Tetragonal Sc5HfMn4 from first principles

Sc5HfMn4 was derived from Sc5HfCu4 (P4/mmm) by replacing Cu by Mn.

Method
We optimised the atoms and lattice with plane-wave r2SCAN in our DFT code, keeping the symmetry. For comparison we relaxed it with the hybrid HSE06 (our DFT code) and PBEsol (our DFT code).

Computing times, on virtual CPUs of a shared AMD EPYC server
Method | k-points | One run
r2SCAN (our DFT code) | 11×11×2 | 86 s on 2 CPUs
PBEsol (our DFT code) | 11×11×2 | 60 s on 1 CPU
MGGAC (VASP) | 11×11×2 | not given
r2SCAN+rVV10 (our DFT code) | 11×11×2 | 52 s on 2 CPUs
HSE06 (our DFT code) | 10×10×2 | 67 s on 16 CPUs
One run is the wall time to compute the 10-atom cell from scratch, at fixed geometry with those k-points, plus any analysis of its bands, orbitals and charges, which differs between methods.

A machine-learned potential finds that this structure, once disturbed, distorts and gains at least 30 meV per atom. r2SCAN tends to overstate a metal's moments. The formation energy's elemental references include antiferromagnetic fcc Mn. HSE06 tends to make a metal's bands too wide and its moments too large, so a GGA is often nearer to measurement. The spins were started parallel, and another order may lie lower.

Structure
The crystal is tetragonal (P4/mmm). Its primitive cell in POSCAR format:
Sc5HfMn4
1.0
3.3719 0 0
0 3.3719 0
0 0 17.8476
Sc Mn Hf
5 4 1
Direct
0 0 0
0 0 0.192
0 0 0.808
0 0 0.3825
0 0 0.6175
0.5 0.5 0.0964
0.5 0.5 0.9036
0.5 0.5 0.2859
0.5 0.5 0.7141
0.5 0.5 0.5

Stability
At 0 K, PBEsol finds no imaginary vibration at the zone centre, though the machine-learned potential PET-OMat-S finds it unstable, with imaginary vibration in a supercell of 40 atoms (down to 105i cm⁻¹).

Properties
Method | Formation energy (eV/atom) | Spin moment per atom (μB) | Volume per atom (Å³) | Bulk modulus (GPa)
r2SCAN | −0.033 | 1.29 | 20.29 | 65
HSE06 | −0.023 | 1.53 | 21.43 | n/a
PBEsol | 0.141 | 0.78 | 17.14 | 81

It has no band gap in r2SCAN, and the states at the Fermi level are mainly Sc d and Mn d. It has none in HSE06 either. The machine-learned potential PET-OMat-S disagrees on the bulk modulus, giving 42 GPa.